Magnetic moments of Mg4V2O7 (Cmce)

The starting structure is that of Ca4Mn2O7 (Cmce), with Mn replaced by V, and Ca replaced by Mg.

Method
VASP relaxed the atoms and the lattice in PBE+U, with PBE PAW potentials (O, Mg, V_pv), a 520 eV cutoff, Gaussian smearing of 0.05 eV, U = 3.25 eV on V d and 5×5×3 k-points along the computed cell's own vectors. r2SCAN was run once at that geometry, with no U, from the same starting spins. The spins are collinear and spin–orbit coupling is left out, so no moment has an orbital part. An atom's moment is the part within a sphere round it, so the atoms' moments needn't add up to the cell's. In a test, such moments on V to Ni lay typically 0.2 to 0.4 μB from measured ordered moments. In a test, a search of spin orders like the one below ended with antiparallel spins for three in four known antiferromagnets, and with parallel ones for seven in eight ferromagnets.

Computing times, on virtual CPUs of a shared server
Method | k-points | Work | Runs | Total CPU time
PBE+U (VASP) | 5×5×3 | 1 cell of 26 atoms, relaxed | 12 | 5.4 h
r2SCAN (VASP) | 5×5×3 | 1 cell of 26 atoms, fixed geometry | 1 | 66 min
A total includes any relaxation, mostly from another method's geometry, and further runs for band edges, spin states, other properties or references, whose cells and meshes can differ.

A machine-learned potential finds that the relaxed structure, once disturbed, distorts and gains about 92 meV per atom or more. The atoms moved far, or the cell changed much in shape, as it relaxed. So its bonds may not be those of the starting structure. The PBE+U formation energy is against the pure elements, each relaxed by the same method but with no U on V. It includes the fitted corrections of Wang et al. (2021) that the Materials Project uses: −0.687 eV for each O and −1.700 eV for each V. In a test on known compounds, such values lay typically 0.05 eV per atom from measured enthalpies, and over 0.18 in one case of ten. It doesn't show whether the crystal is stable against other compounds.

Structure
The crystal is orthorhombic (Cmce). Its 26-atom cell in JSON:
{"lattice_angstrom": [[5.8487, -2.872, 0.0], [5.8487, 2.872, 0.0], [0.0, 0.0, 8.2849]], "species": ["O", "O", "O", "O", "O", "O", "O", "O", "O", "O", "O", "O", "O", "O", "Mg", "Mg", "Mg", "Mg", "Mg", "Mg", "Mg", "Mg", "V", "V", "V", "V"], "fractional": [[0.5, 0.5, 0.0], [0.0, 0.0, 0.5], [0.8724, 0.1277, 0.8502], [0.3724, 0.6276, 0.6498], [0.6276, 0.3724, 0.3502], [0.1277, 0.8724, 0.1498], [0.0547, 0.6022, 0.3738], [0.8978, 0.4453, 0.1262], [0.4453, 0.8978, 0.8738], [0.6022, 0.0547, 0.6262], [0.9453, 0.3978, 0.6262], [0.1022, 0.5547, 0.8738], [0.3978, 0.9453, 0.3738], [0.5547, 0.1022, 0.1262], [0.9897, 0.3309, 0.373], [0.1691, 0.5103, 0.127], [0.5103, 0.1691, 0.873], [0.3309, 0.9897, 0.627], [0.6691, 0.0103, 0.373], [0.4897, 0.8309, 0.127], [0.8309, 0.4897, 0.873], [0.0103, 0.6691, 0.627], [0.7882, 0.2118, 0.1125], [0.7118, 0.2882, 0.6125], [0.2882, 0.7118, 0.3875], [0.2118, 0.7882, 0.8875]]}

Spin moments in μB, in the same order of atoms:
PBE+U: 0.00 0.00 0.01 0.01 −0.01 −0.01 0.00 0.00 0.00 0.00 0.00 0.00 0.00 0.00 0.00 0.00 0.00 0.00 0.00 0.00 0.00 0.00 1.84 −1.84 1.84 −1.84
r2SCAN: 0.00 0.00 0.02 0.02 −0.02 −0.02 0.00 0.00 0.00 0.00 0.00 0.00 0.00 0.00 0.00 0.00 0.00 0.00 0.00 0.00 0.00 0.00 1.76 −1.76 1.76 −1.76

Results
Net spin moment of the 26-atom cell: PBE+U gives 0.00 μB, r2SCAN gives 0.00 μB
Formation energy: PBE+U gives −2.629 eV/atom
Volume: PBE+U gives 10.71 Å³ per atom

In PBE+U the state given has antiparallel spins that cancel, and a gap at the computed k-points. Its spins started with sizes of 3 μB on V. The crystal was first relaxed from a start with parallel spins, and two other patterns of signs were then tried at that geometry. The lower lay 85 meV per atom of V below the first state, so it was relaxed in its turn and is the one given. The first had parallel spins, with a net moment of 8.00 μB for this cell. An order that wasn't tried may lie lower. The relaxation kept the symmetry of the atoms and their starting spins. Any distortions of under 0.02 Å were then averaged out.